Relaxed structures: CsRbLi2Se2

In CsRbLi2Se2, every Se atom was replaced by S or Te. Each began in the structure of CsRbLi2Se2, and the atoms and the lattice relaxed within its symmetry.

CsRbLi2Se2 (P4mm), relaxed in SG4 (VASP):
{"group": "P4mm", "cell": {"a": 4.599, "c": 7.717}, "sites": [["Cs", "1a", 0, 0, 0.9963], ["Li", "2c", 0, 0.5, 0.6499], ["Rb", "1b", 0.5, 0.5, 0.3254], ["Se", "1a", 0, 0, 0.4753], ["Se", "1b", 0.5, 0.5, 0.8193]]}

CsRbLi2Se2 (P4mm), relaxed in AM05 (VASP):
{"group": "P4mm", "cell": {"a": 4.632, "c": 7.833}, "sites": [["Cs", "1a", 0, 0, 0.9945], ["Li", "2c", 0, 0.5, 0.6497], ["Rb", "1b", 0.5, 0.5, 0.3297], ["Se", "1a", 0, 0, 0.4751], ["Se", "1b", 0.5, 0.5, 0.8173]]}

CsRbLi2Se2 (P4mm), relaxed in r2SCAN+D3(BJ)-ATM (our DFT code):
{"group": "P4mm", "cell": {"a": 4.605, "c": 7.733}, "sites": [["Cs", "1a", 0, 0, 0.0021], ["Li", "2c", 0, 0.5, 0.6499], ["Rb", "1b", 0.5, 0.5, 0.3195], ["Se", "1a", 0, 0, 0.475], ["Se", "1b", 0.5, 0.5, 0.8197]]}

CsRbLi2Se2 (P4mm), relaxed in PBE0 (VASP):
{"group": "P4mm", "cell": {"a": 4.644, "c": 7.8}, "sites": [["Cs", "1a", 0, 0, 0.9966], ["Li", "2c", 0, 0.5, 0.6497], ["Rb", "1b", 0.5, 0.5, 0.3275], ["Se", "1a", 0, 0, 0.4756], ["Se", "1b", 0.5, 0.5, 0.8169]]}

CsRbLi2Se2 (P4mm), relaxed in HSE06 (our DFT code):
{"group": "P4mm", "cell": {"a": 4.642, "c": 7.834}, "sites": [["Cs", "1a", 0, 0, 0.9961], ["Li", "2c", 0, 0.5, 0.6497], ["Rb", "1b", 0.5, 0.5, 0.3284], ["Se", "1a", 0, 0, 0.4757], ["Se", "1b", 0.5, 0.5, 0.8166]]}

CsRbLi2Se2 (P4mm), relaxed in optB88-vdW (CP2K):
{"group": "P4mm", "cell": {"a": 4.64, "c": 7.795}, "sites": [["Cs", "1a", 0, 0, 0.0016], ["Li", "2c", 0, 0.5, 0.6496], ["Rb", "1b", 0.5, 0.5, 0.321], ["Se", "1a", 0, 0, 0.4747], ["Se", "1b", 0.5, 0.5, 0.8197]]}

CsRbLi2S2 (P4mm), relaxed in r2SCAN+D3(BJ)-ATM (our DFT code):
{"group": "P4mm", "cell": {"a": 4.4, "c": 7.541}, "sites": [["Cs", "1a", 0, 0, 0.0033], ["Li", "2c", 0, 0.5, 0.6494], ["Rb", "1b", 0.5, 0.5, 0.3212], ["S", "1a", 0, 0, 0.4795], ["S", "1b", 0.5, 0.5, 0.8132]]}

CsRbLi2S2 (P4mm), relaxed in PBE0 (VASP):
{"group": "P4mm", "cell": {"a": 4.438, "c": 7.627}, "sites": [["Cs", "1a", 0, 0, 0.9968], ["Li", "2c", 0, 0.5, 0.6492], ["Rb", "1b", 0.5, 0.5, 0.3303], ["S", "1a", 0, 0, 0.4805], ["S", "1b", 0.5, 0.5, 0.81]]}

CsRbLi2S2 (P4mm), relaxed in optB88-vdW (CP2K):
{"group": "P4mm", "cell": {"a": 4.427, "c": 7.584}, "sites": [["Cs", "1a", 0, 0, 0.0021], ["Li", "2c", 0, 0.5, 0.6494], ["Rb", "1b", 0.5, 0.5, 0.3234], ["S", "1a", 0, 0, 0.4795], ["S", "1b", 0.5, 0.5, 0.8124]]}

CsRbLi2Te2 (P4mm), relaxed in SG4 (VASP):
{"group": "P4mm", "cell": {"a": 4.945, "c": 8.079}, "sites": [["Cs", "1a", 0, 0, 0.992], ["Li", "2c", 0, 0.5, 0.6503], ["Rb", "1b", 0.5, 0.5, 0.3263], ["Te", "1a", 0, 0, 0.4694], ["Te", "1b", 0.5, 0.5, 0.8276]]}

CsRbLi2Te2 (P4mm), relaxed in AM05 (VASP):
{"group": "P4mm", "cell": {"a": 4.986, "c": 8.182}, "sites": [["Cs", "1a", 0, 0, 0.9913], ["Li", "2c", 0, 0.5, 0.6501], ["Rb", "1b", 0.5, 0.5, 0.3292], ["Te", "1a", 0, 0, 0.4689], ["Te", "1b", 0.5, 0.5, 0.8265]]}

CsRbLi2Te2 (P4mm), relaxed in r2SCAN+D3(BJ)-ATM (our DFT code):
{"group": "P4mm", "cell": {"a": 4.968, "c": 8.124}, "sites": [["Cs", "1a", 0, 0, 0.9971], ["Li", "2c", 0, 0.5, 0.6504], ["Rb", "1b", 0.5, 0.5, 0.3208], ["Te", "1a", 0, 0, 0.4688], ["Te", "1b", 0.5, 0.5, 0.8287]]}

CsRbLi2Te2 (P4mm), relaxed in PBE0 (VASP):
{"group": "P4mm", "cell": {"a": 5.003, "c": 8.175}, "sites": [["Cs", "1a", 0, 0, 0.9925], ["Li", "2c", 0, 0.5, 0.6509], ["Rb", "1b", 0.5, 0.5, 0.3264], ["Te", "1a", 0, 0, 0.4693], ["Te", "1b", 0.5, 0.5, 0.8261]]}

CsRbLi2Te2 (P4mm), relaxed in optB88-vdW (CP2K):
{"group": "P4mm", "cell": {"a": 4.996, "c": 8.161}, "sites": [["Cs", "1a", 0, 0, 0.9977], ["Li", "2c", 0, 0.5, 0.6505], ["Rb", "1b", 0.5, 0.5, 0.3196], ["Te", "1a", 0, 0, 0.468], ["Te", "1b", 0.5, 0.5, 0.8297]]}

CsRbLi2Te2 (P4mm), held on the lattice of CsRbLi2Se2, relaxed in r2SCAN (our DFT code):
{"group": "P4mm", "cell": {"a": 4.642, "c": 7.809}, "sites": [["Cs", "1a", 0, 0, 0.0106], ["Li", "2c", 0, 0.5, 0.6506], ["Rb", "1b", 0.5, 0.5, 0.3034], ["Te", "1a", 0, 0, 0.468], ["Te", "1b", 0.5, 0.5, 0.833]]}

CsRbLi2Te2 (P4mm), held on the lattice of CsRbLi2Se2, relaxed in PBEsol (our DFT code):
{"group": "P4mm", "cell": {"a": 4.589, "c": 7.694}, "sites": [["Cs", "1a", 0, 0, 0.0089], ["Li", "2c", 0, 0.5, 0.6507], ["Rb", "1b", 0.5, 0.5, 0.3042], ["Te", "1a", 0, 0, 0.4669], ["Te", "1b", 0.5, 0.5, 0.8347]]}

CsRbLi2Te2 (P4mm), held on the lattice of CsRbLi2Se2, relaxed in SG4 (VASP):
{"group": "P4mm", "cell": {"a": 4.599, "c": 7.72}, "sites": [["Cs", "1a", 0, 0, 0.0082], ["Li", "2c", 0, 0.5, 0.6507], ["Rb", "1b", 0.5, 0.5, 0.3052], ["Te", "1a", 0, 0, 0.4673], ["Te", "1b", 0.5, 0.5, 0.834]]}

CsRbLi2Te2 (P4mm), held on the lattice of CsRbLi2Se2, relaxed in r2SCAN+D3(BJ)-ATM (our DFT code):
{"group": "P4mm", "cell": {"a": 4.606, "c": 7.733}, "sites": [["Cs", "1a", 0, 0, 0.0117], ["Li", "2c", 0, 0.5, 0.6506], ["Rb", "1b", 0.5, 0.5, 0.3018], ["Te", "1a", 0, 0, 0.4684], ["Te", "1b", 0.5, 0.5, 0.8331]]}

CsRbLi2Te2 (P4mm), held on the lattice of CsRbLi2Se2, relaxed in PBE0 (VASP):
{"group": "P4mm", "cell": {"a": 4.643, "c": 7.805}, "sites": [["Cs", "1a", 0, 0, 0.0082], ["Li", "2c", 0, 0.5, 0.6506], ["Rb", "1b", 0.5, 0.5, 0.3062], ["Te", "1a", 0, 0, 0.4677], ["Te", "1b", 0.5, 0.5, 0.8329]]}

CsRbLi2Te2 (P4mm), held on the lattice of CsRbLi2Se2, relaxed in HSE06 (our DFT code):
{"group": "P4mm", "cell": {"a": 4.641, "c": 7.841}, "sites": [["Cs", "1a", 0, 0, 0.0085], ["Li", "2c", 0, 0.5, 0.6506], ["Rb", "1b", 0.5, 0.5, 0.306], ["Te", "1a", 0, 0, 0.4677], ["Te", "1b", 0.5, 0.5, 0.8327]]}

CsRbLi2Te2 (P4mm), held on the lattice of CsRbLi2Se2, relaxed in optB88-vdW (CP2K):
{"group": "P4mm", "cell": {"a": 4.64, "c": 7.799}, "sites": [["Cs", "1a", 0, 0, 0.011], ["Li", "2c", 0, 0.5, 0.6503], ["Rb", "1b", 0.5, 0.5, 0.3034], ["Te", "1a", 0, 0, 0.4679], ["Te", "1b", 0.5, 0.5, 0.8332]]}
